Relaxed structures: Cd2Hg2SSe3

In Cd2Hg2SSe3, one Se atom in 12 (site 1 of 3) was replaced by Cl or Te. All runs used one cell of 32 atoms, in which the atoms and the lattice relaxed.

Cl substituting for Se (site 1 of 3) in Cd2Hg2SSe3 (Pm), 1 in 12, relaxed in r2SCAN:
32
Lattice="-7.0781 0 -7.4824 7.0954 0 -7.4986 -7.0868 -8.6496 0.0081" pbc="T T T"
S -4.38 -4.338 -13.71
Hg 0.1 -0.003 -13.724
Cd -3.579 -6.487 -12.557
Cd -3.587 -2.186 -12.541
Se -0.911 -2.163 -12.48
Hg -7.007 -6.487 -10.058
Se -4.343 -6.487 -10.002
Se -4.399 -2.165 -9.99
Se 2.688 -2.16 -9.998
Hg 0.016 -2.076 -9.974
Se -8.026 -8.576 -8.708
Se -8.026 -4.398 -8.708
Cd -3.574 -4.317 -8.667
Se -0.912 -4.264 -8.729
Cd -3.615 -0.002 -8.658
Cd 3.512 -0.007 -8.675
Hg -6.883 -4.074 -6.378
Hg 0.204 -0.251 -6.387
S -11.475 -8.637 -6.212
S -4.369 -4.322 -6.219
Hg 0.092 -4.322 -6.234
S 2.718 -0.003 -6.228
Cd -3.594 -6.487 -5.057
Cd -3.595 -2.138 -5.05
Cl -8.068 -6.487 -5.01
Se -0.919 -6.487 -5.042
Se -0.919 -2.162 -4.99
Se -4.417 -6.487 -2.518
Hg 0.007 -2.249 -2.484
Hg -7.037 -6.487 -2.19
Cd -3.623 -4.323 -1.168
Se -0.921 -0.061 -1.239

Cl substituting for Se (site 1 of 3) in Cd2Hg2SSe3 (Pm), 1 in 12, relaxed in PBEsol:
32
Lattice="-7.0135 0 -7.4159 7.0306 0 -7.432 -7.0221 -8.572 0.0081" pbc="T T T"
S -4.337 -4.298 -13.588
Hg 0.109 -0.003 -13.61
Cd -3.548 -6.429 -12.445
Cd -3.553 -2.162 -12.432
Se -0.899 -2.136 -12.368
Hg -6.947 -6.429 -9.966
Se -4.304 -6.429 -9.912
Se -4.362 -2.146 -9.903
Hg 0.011 -2.064 -9.88
Se 2.66 -2.14 -9.911
Se -0.906 -4.231 -8.652
Se -7.951 -8.499 -8.63
Se -7.951 -4.359 -8.63
Cd -3.548 -4.277 -8.583
Cd -3.582 -0.002 -8.582
Cd 3.475 -0.009 -8.591
Hg -6.832 -4.057 -6.305
Hg 0.19 -0.229 -6.313
S -11.368 -8.56 -6.156
S -4.334 -4.286 -6.161
Hg 0.1 -4.283 -6.186
S 2.688 0 -6.169
Cl -7.978 -6.429 -4.966
Cd -3.55 -6.429 -5.016
Se -0.9 -6.429 -5
Cd -3.561 -2.124 -5.008
Se -0.908 -2.15 -4.944
Se -4.373 -6.429 -2.499
Hg 0.002 -2.222 -2.456
Hg -6.977 -6.429 -2.209
Cd -3.59 -4.283 -1.158
Se -0.914 -0.055 -1.228

Te substituting for Se (site 1 of 3) in Cd2Hg2SSe3 (Pm), 1 in 12, relaxed in r2SCAN:
32
Lattice="-7.0671 0 -7.4934 7.0688 0 -7.495 -7.068 -8.6526 0.0008" pbc="T T T"
S -4.421 -4.309 -13.734
Hg 0.063 -0.004 -13.705
Cd -3.571 -2.183 -12.552
Cd -3.757 -6.489 -12.548
Se -0.895 -2.178 -12.53
Se -4.461 -6.489 -9.979
Se -4.388 -2.161 -10.009
Hg 0 -2.203 -10.035
Se 2.68 -2.165 -10.01
Hg -7.162 -6.489 -9.936
Cd -3.569 -8.645 -8.707
Se -7.973 -4.272 -8.734
Cd -3.569 -4.334 -8.707
Se -0.9 -4.321 -8.695
Se -0.905 -0.054 -8.735
Cd -3.575 -0.015 -8.657
Hg -6.87 -4.274 -6.302
Hg 0.198 -0.052 -6.302
S -4.314 -4.312 -6.247
Hg 0.062 -4.322 -6.211
S -4.421 -0.017 -6.24
S 2.754 -0.014 -6.248
Cd -3.578 -6.489 -5.06
Cd -3.572 -2.144 -5.058
Te -7.986 -6.489 -5.025
Se -0.898 -6.489 -4.997
Se -0.896 -2.148 -5.036
Se -4.343 -6.489 -2.488
Hg -0.001 -2.124 -2.541
Hg -7.015 -6.489 -2.411
Cd -3.576 -4.312 -1.163
Se -0.901 -0.006 -1.201

Te substituting for Se (site 1 of 3) in Cd2Hg2SSe3 (Pm), 1 in 12, relaxed in PBEsol:
32
Lattice="-7.0097 0 -7.4319 7.0126 0 -7.4346 -7.0111 -8.5743 0.0013" pbc="T T T"
S -4.386 -4.272 -13.621
Hg 0.068 -0.003 -13.597
Cd -3.54 -2.163 -12.453
Cd -3.712 -6.431 -12.449
Se -0.886 -2.157 -12.425
Hg -7.096 -6.431 -9.866
Se -4.423 -6.431 -9.902
Hg 0 -2.177 -9.948
Se -4.354 -2.141 -9.929
Se 2.657 -2.146 -9.93
Se -7.909 -4.239 -8.66
Se -0.898 -0.048 -8.661
Cd -3.541 -8.568 -8.633
Cd -3.541 -4.294 -8.633
Se -0.893 -4.28 -8.624
Cd -3.546 -0.014 -8.584
Hg 0.196 -0.06 -6.251
S -4.283 -4.273 -6.196
Hg 0.067 -4.284 -6.163
Hg -6.815 -4.228 -6.249
S -4.388 -0.016 -6.188
S 2.728 -0.015 -6.198
Te -7.918 -6.431 -4.984
Cd -3.553 -6.431 -5.022
Se -0.895 -6.431 -4.959
Cd -3.542 -2.124 -5.02
Se -0.888 -2.13 -4.991
Se -4.312 -6.431 -2.469
Hg -0.001 -2.11 -2.515
Hg -6.96 -6.431 -2.388
Cd -3.547 -4.273 -1.15
Se -0.895 -0.007 -1.191
